Nb2VRe3Ge3 (Ima2)

The starting structure is that of NbReSi (Ima2), with the Nb on one of its sites replaced by V, and Si replaced by Ge.

VASP relaxed the atoms and the lattice in PBE, with PBE PAW potentials (V_pv, Ge_d, Nb_pv, Re), a 520 eV cutoff, Gaussian smearing of 0.1 eV and 5×5×5 k-points along the computed cell's own vectors. The spins are collinear and spin–orbit coupling is left out, so no moment has an orbital part. An atom's moment is the part within a sphere round it, so the atoms' moments needn't add up to the cell's.

Computing times, on virtual CPUs of a shared Intel Xeon server
Method | k-points | Work | Runs | Total CPU time
PBE (VASP) | 5×5×5 | 1 cell of 18 atoms, relaxed | 4 | 4.8 h
A total includes any relaxation, mostly from another method's geometry, and further runs for band edges, spin states, other properties or references, whose cells and meshes can differ.

The PBE formation energy is against the pure elements, each relaxed by the same method, and has no fitted corrections. In a test on known compounds, such values lay typically 0.05 eV per atom from measured enthalpies, and over 0.18 in one case of ten. It doesn't show whether the crystal is stable against other compounds.

The crystal is orthorhombic (Ima2). Its 18-atom cell in extended XYZ format, in Å:
18
Lattice="-3.5486 5.8076 3.4104 3.5486 -5.8076 3.4104 3.5486 5.8076 -3.4104" pbc="T T T"
V 1.774 0 2.766
V 1.774 5.807 -0.644
Ge 1.774 0.431 0.077
Ge 1.774 5.377 3.488
Ge 3.575 3.925 -0.051
Ge -0.026 1.882 3.36
Ge 3.523 -1.882 3.36
Ge 3.575 1.882 3.36
Nb -1.774 3.576 2.017
Nb 1.774 8.039 2.017
Nb -1.774 8.37 1.875
Nb 1.774 3.246 1.875
Re 0 0 5.095
Re 0 5.808 1.685
Re 3.872 1.465 0.858
Re -0.323 4.342 4.268
Re -0.323 1.465 0.858
Re 0.323 10.15 0.858

Spin moments in μB, in the same order of atoms:
PBE: 0.00 0.00 0.00 0.00 0.00 0.00 0.00 0.00 0.00 0.00 0.00 0.00 0.00 0.00 0.00 0.00 0.00 0.00

Net spin moment of the 18-atom cell: PBE gives 0.00 μB
Formation energy: PBE gives −0.152 eV/atom
Volume: PBE gives 15.62 Å³ per atom

In PBE the state given has no atom with a moment of 0.1 μB or more, and no gap or one of under 0.1 eV. Its spins started with sizes of 2.5 μB on V. The crystal was first relaxed from a start with parallel spins, and one other pattern of signs was then tried at that geometry. That ended with much the same moments as the first. An order that wasn't tried may lie lower. The relaxation kept the symmetry of the atoms and their starting spins. Any distortions of under 0.02 Å were then averaged out.